Relaxed structures: Cd2SSe

Films of Cd2SSe with (010) faces were cut to different thicknesses. Each has the bulk's composition, and bare surfaces. Indices refer to the conventional cell of the ordered crystal (Pmc21). On the hexagonal axes of the simpler crystal in which S and Se aren't told apart, (010) is of the type {10-10}. The in-plane lattice was held at the bulk's, and all atoms relaxed.

Cd2SSe (Pmc21), relaxed in PBEsol (VASP):
{"group": "Pmc2_1", "cell": {"a": 4.217, "b": 7.305, "c": 6.875}, "sites": [["Cd", "2a", 0, 0.325, 0.0082], ["Cd", "2b", 0.5, 0.1581, 0.4907], ["S", "2b", 0.5, 0.1649, 0.1227], ["Se", "2a", 0, 0.3316, 0.6244]]}

The (010) surface of Cd2SSe (Pmc21), 7.3 Å film, relaxed in PBEsol (VASP):
8
Lattice="6.8751 0 0 0 4.2173 0 0 0 17.8459" pbc="T T F"
Se 0.862 0 6.213
Cd 3.197 0 7.196
Cd 0.113 2.109 7.55
S 4.395 2.109 7.835
S 0.958 2.109 10.011
Cd 3.55 2.109 10.295
Cd 6.634 0 10.65
Se 4.3 0 11.633

The (010) surface of Cd2SSe (Pmc21), 14.6 Å film, relaxed in PBEsol (VASP):
16
Lattice="6.8751 0 0 0 4.2173 0 0 0 25.1516" pbc="T T F"
Se 0.763 0 6.239
Cd 3.124 0 7.134
Cd 0.061 2.109 7.613
S 4.334 2.109 7.761
S 0.906 2.109 10.045
Cd 3.442 2.109 10.161
Cd 0.134 0 11.217
Se 4.369 0 11.409
Se 0.931 0 13.743
Cd 3.571 0 13.935
Cd 0.005 2.109 14.991
S 4.343 2.109 15.107
S 0.896 2.109 17.39
Cd 3.499 2.109 17.538
Cd 6.562 0 18.017
Se 4.2 0 18.912

The (010) surface of Cd2SSe (Pmc21), 21.9 Å film, relaxed in PBEsol (VASP):
24
Lattice="6.8751 0 0 0 4.2173 0 0 0 32.4572" pbc="T T F"
Se 0.73 0 6.245
Cd 3.097 0 7.121
Cd 0.036 2.109 7.623
S 4.308 2.109 7.741
S 0.882 2.109 10.053
Cd 3.418 2.109 10.139
Cd 0.122 0 11.236
Se 4.352 0 11.379
Se 0.898 0 13.765
Cd 3.533 0 13.888
S 4.331 2.109 15.049
Cd 6.866 2.109 15.043
S 0.893 2.109 17.408
Cd 3.428 2.109 17.415
Cd 0.096 0 18.57
Se 4.336 0 18.692
Se 0.915 0 21.078
Cd 3.559 0 21.222
Cd 6.856 2.109 22.318
S 4.32 2.109 22.404
S 0.87 2.109 24.716
Cd 3.474 2.109 24.834
Cd 6.535 0 25.336
Se 4.168 0 26.213
